Relaxed structures: CuSi2P3

In CuSi2P3, one P atom in 15 (next to 2 Cu and 2 Si) was replaced by S, Ge or Se. All runs used one cell of 30 atoms, in which the atoms and the lattice relaxed.

S substituting for P (next to 2 Cu and 2 Si) in CuSi2P3 (Cm), 1 in 15, relaxed in r2SCAN:
30
Lattice="5.5497 5.5006 2.628 5.5497 -5.5006 2.628 7.3944 0 -5.2451" pbc="T T T"
Cu 7.396 0 -5.236
P 9.257 0 -3.963
Si 9.256 -1.804 -2.683
Si 9.256 1.804 -2.683
P 7.413 -1.834 -1.33
P 11.085 -1.839 -1.319
P 14.78 -1.821 -1.323
P 7.413 1.834 -1.33
P 11.085 1.839 -1.319
P 14.78 1.821 -1.323
Si 7.392 -3.698 -0.058
Si 11.107 -3.71 -0.052
Si 7.392 3.698 -0.058
Si 11.107 3.71 -0.052
Cu 3.718 0 -0.003
Cu 7.395 0 -0.026
Cu 11.106 0 -0.022
Cu 14.775 0 0.01
P 5.552 -3.677 1.308
P 9.25 -3.672 1.283
P 5.575 0 1.284
P 12.92 0 1.296
P 16.631 0 1.289
P 5.552 3.677 1.308
P 9.25 3.672 1.283
S 9.249 0 1.424
Si 9.247 -1.873 2.626
Si 5.535 -1.794 2.571
Si 5.535 1.794 2.571
Si 9.247 1.873 2.626

S substituting for P (next to 2 Cu and 2 Si) in CuSi2P3 (Cm), 1 in 15, relaxed in PBEsol:
30
Lattice="5.5404 5.4843 2.615 5.5404 -5.4843 2.615 7.3813 0 -5.2176" pbc="T T T"
Cu 7.385 0 -5.197
P 9.247 0 -3.961
Si 9.241 -1.799 -2.67
Si 9.241 1.799 -2.67
P 7.402 -1.813 -1.315
P 11.065 -1.819 -1.301
P 14.751 -1.803 -1.31
P 7.402 1.813 -1.315
P 11.065 1.819 -1.301
P 14.751 1.803 -1.31
Si 7.378 -3.687 -0.061
Si 11.092 -3.701 -0.052
Si 7.378 3.687 -0.061
Si 11.092 3.701 -0.052
Cu 3.717 0 0.001
Cu 7.413 0 -0.001
Cu 11.057 0 0.002
Cu 14.744 0 0.015
P 5.543 -3.679 1.309
P 9.234 -3.676 1.278
P 5.572 0 1.255
P 12.892 0 1.268
P 16.599 0 1.261
P 5.543 3.679 1.309
P 9.234 3.676 1.278
S 9.233 0 1.4
Si 9.231 -1.871 2.61
Si 5.523 -1.787 2.555
Si 5.523 1.787 2.555
Si 9.231 1.871 2.61

S substituting for P (next to 2 Cu and 2 Si) in CuSi2P3 (Cm), 1 in 15, relaxed in r2SCAN+D3(BJ):
30
Lattice="5.5232 5.4744 2.6135 5.5232 -5.4744 2.6135 7.359 0 -5.216" pbc="T T T"
Cu 7.361 0 -5.207
P 9.214 0 -3.945
Si 9.212 -1.795 -2.668
Si 9.212 1.795 -2.668
P 7.378 -1.823 -1.321
P 11.031 -1.828 -1.31
P 14.708 -1.811 -1.315
P 7.378 1.823 -1.321
P 11.031 1.828 -1.31
P 14.708 1.811 -1.315
Si 7.357 -3.68 -0.058
Si 11.055 -3.693 -0.05
Si 7.357 3.68 -0.058
Si 11.055 3.693 -0.05
Cu 3.703 0 -0.004
Cu 7.37 0 -0.022
Cu 11.042 0 -0.018
Cu 14.701 0 0.009
P 5.525 -3.661 1.302
P 9.206 -3.656 1.276
P 5.552 0 1.273
P 12.855 0 1.285
P 16.55 0 1.277
P 5.525 3.661 1.302
P 9.206 3.656 1.276
S 9.205 0 1.413
Si 9.203 -1.864 2.611
Si 5.508 -1.785 2.557
Si 5.508 1.785 2.557
Si 9.203 1.864 2.611

Ge substituting for P (next to 2 Cu and 2 Si) in CuSi2P3 (Cm), 1 in 15, relaxed in r2SCAN:
30
Lattice="5.4591 5.5609 2.6737 5.4591 -5.5609 2.6737 7.276 0 -5.3419" pbc="T T T"
P 5.457 0 -4.004
P 9.096 0 -4.01
Si 9.084 -1.81 -2.724
Si 9.084 1.81 -2.724
P 10.92 -1.864 -1.359
P 10.92 1.864 -1.359
P 7.256 -1.867 -1.347
P 14.568 -1.865 -1.304
P 7.256 1.867 -1.347
P 14.568 1.865 -1.304
Si 10.902 -3.735 -0.058
Cu 7.157 0 -0.108
Cu 11.023 0 -0.112
Si 10.902 3.735 -0.058
Si 7.276 -3.74 -0.039
Cu 3.665 0 0.014
Cu 14.545 0 0.009
Si 7.276 3.74 -0.039
Ge 9.092 0 1.219
P 5.462 -3.695 1.347
P 9.096 -3.736 1.348
P 5.462 3.695 1.347
P 9.096 3.736 1.348
P 5.481 0 1.375
P 12.716 0 1.356
Si 5.488 -1.835 2.635
Si 9.101 -1.848 2.627
Si 5.488 1.835 2.635
Si 9.101 1.848 2.627
Cu 10.917 0 5.329

Ge substituting for P (next to 2 Cu and 2 Si) in CuSi2P3 (Cm), 1 in 15, relaxed in PBEsol:
30
Lattice="5.4219 5.5492 2.6725 5.4219 -5.5492 2.6725 7.2245 0 -5.3356" pbc="T T T"
P 9.033 0 -4.025
Si 9.021 -1.806 -2.727
Si 9.021 1.806 -2.727
P 7.206 -1.859 -1.339
P 10.843 -1.853 -1.35
P 14.47 -1.847 -1.287
P 14.47 1.847 -1.287
P 7.206 1.859 -1.339
P 10.843 1.853 -1.35
Si 10.823 -3.726 -0.058
Cu 7.097 0 -0.123
Cu 10.961 0 -0.125
Si 10.823 3.726 -0.058
Si 7.226 -3.729 -0.034
Cu 3.651 0 0.022
Cu 14.433 0 0.017
Si 7.226 3.729 -0.034
Ge 9.029 0 1.196
P 16.256 0 1.332
P 5.423 -3.7 1.359
P 9.034 -3.74 1.364
P 5.453 0 1.368
P 12.617 0 1.353
P 5.423 3.7 1.359
P 9.034 3.74 1.364
Si 5.456 -1.835 2.634
Si 9.039 -1.843 2.624
Si 5.456 1.835 2.634
Si 9.039 1.843 2.624
Cu 10.838 0 5.329

Ge substituting for P (next to 2 Cu and 2 Si) in CuSi2P3 (Cm), 1 in 15, relaxed in r2SCAN+D3(BJ):
30
Lattice="5.4293 5.5343 2.6614 5.4293 -5.5343 2.6614 7.236 0 -5.3167" pbc="T T T"
P 5.426 0 -3.987
P 9.045 0 -3.994
Si 9.034 -1.801 -2.711
Si 9.034 1.801 -2.711
P 10.86 -1.855 -1.351
P 10.86 1.855 -1.351
P 7.216 -1.858 -1.339
P 14.489 -1.854 -1.296
P 7.216 1.858 -1.339
P 14.489 1.854 -1.296
Si 10.842 -3.717 -0.057
Cu 7.119 0 -0.111
Cu 10.966 0 -0.116
Si 10.842 3.717 -0.057
Si 7.236 -3.722 -0.037
Cu 3.645 0 0.014
Cu 14.463 0 0.007
Si 7.236 3.722 -0.037
Ge 9.044 0 1.211
P 5.432 -3.679 1.342
P 9.047 -3.719 1.344
P 12.645 0 1.349
P 5.432 3.679 1.342
P 9.047 3.719 1.344
P 5.451 0 1.367
Si 5.459 -1.826 2.623
Si 9.051 -1.838 2.615
Si 5.459 1.826 2.623
Si 9.051 1.838 2.615
Cu 10.856 0 5.303

Se substituting for P (next to 2 Cu and 2 Si) in CuSi2P3 (Cm), 1 in 15, relaxed in r2SCAN:
30
Lattice="5.5716 5.5229 2.6363 5.5716 -5.5229 2.6363 7.4241 0 -5.2628" pbc="T T T"
Cu 7.422 0 -5.26
P 9.277 0 -3.969
Si 9.283 -1.804 -2.684
Si 9.283 1.804 -2.684
P 7.427 -1.853 -1.342
P 11.133 -1.857 -1.339
P 14.84 -1.838 -1.308
P 14.84 1.838 -1.308
P 7.427 1.853 -1.342
P 11.133 1.857 -1.339
Si 7.424 -3.715 -0.057
Si 11.143 -3.721 -0.056
Cu 7.315 0 -0.088
Cu 11.257 0 -0.09
Si 7.424 3.715 -0.057
Si 11.143 3.721 -0.056
Cu 3.716 0 0.013
Cu 14.856 0 0.013
P 5.585 -3.683 1.32
P 9.284 -3.71 1.287
P 5.571 0 1.309
P 13.001 0 1.308
P 16.71 0 1.301
P 5.585 3.683 1.32
P 9.284 3.71 1.287
Se 9.286 0 1.371
Si 5.569 -1.805 2.587
Si 5.569 1.805 2.587
Si 9.286 -1.948 2.674
Si 9.286 1.948 2.674

Se substituting for P (next to 2 Cu and 2 Si) in CuSi2P3 (Cm), 1 in 15, relaxed in PBEsol:
30
Lattice="5.5585 5.5075 2.6253 5.5585 -5.5075 2.6253 7.4057 0 -5.2387" pbc="T T T"
Cu 7.406 0 -5.228
P 9.258 0 -3.97
Si 9.26 -1.799 -2.674
Si 9.26 1.799 -2.674
P 7.41 -1.835 -1.328
P 11.106 -1.841 -1.325
P 14.801 -1.82 -1.293
P 7.41 1.835 -1.328
P 11.106 1.841 -1.325
P 14.801 1.82 -1.293
Si 7.404 -3.705 -0.059
Si 11.119 -3.712 -0.056
Cu 7.319 0 -0.069
Cu 11.211 0 -0.074
Si 7.404 3.705 -0.059
Si 11.119 3.712 -0.056
Cu 3.71 0 0.018
Cu 14.82 0 0.021
P 5.572 -3.686 1.324
P 9.261 -3.715 1.286
P 5.56 0 1.284
Se 9.266 0 1.349
P 12.968 0 1.283
P 16.67 0 1.277
P 5.572 3.686 1.324
P 9.261 3.715 1.286
Si 5.555 -1.799 2.574
Si 5.555 1.799 2.574
Si 9.263 -1.945 2.663
Si 9.263 1.945 2.663

Se substituting for P (next to 2 Cu and 2 Si) in CuSi2P3 (Cm), 1 in 15, relaxed in r2SCAN+D3(BJ):
30
Lattice="5.5413 5.4966 2.6234 5.5413 -5.4966 2.6234 7.3833 0 -5.2361" pbc="T T T"
Cu 7.382 0 -5.236
P 9.226 0 -3.952
Si 9.232 -1.795 -2.67
Si 9.232 1.795 -2.67
P 7.387 -1.843 -1.333
P 11.072 -1.847 -1.33
P 14.758 -1.828 -1.3
P 7.387 1.843 -1.333
P 11.072 1.847 -1.33
P 14.758 1.828 -1.3
Si 7.383 -3.697 -0.056
Si 11.083 -3.704 -0.054
Cu 7.282 0 -0.085
Cu 11.189 0 -0.087
Si 7.383 3.697 -0.056
Si 11.083 3.704 -0.054
Cu 3.697 0 0.012
Cu 14.775 0 0.012
P 5.555 -3.667 1.316
P 9.234 -3.693 1.282
P 5.542 0 1.3
P 12.93 0 1.299
P 16.619 0 1.292
P 5.555 3.667 1.316
P 9.234 3.693 1.282
Se 9.236 0 1.361
Si 5.539 -1.796 2.575
Si 5.539 1.796 2.575
Si 9.235 -1.938 2.661
Si 9.235 1.938 2.661
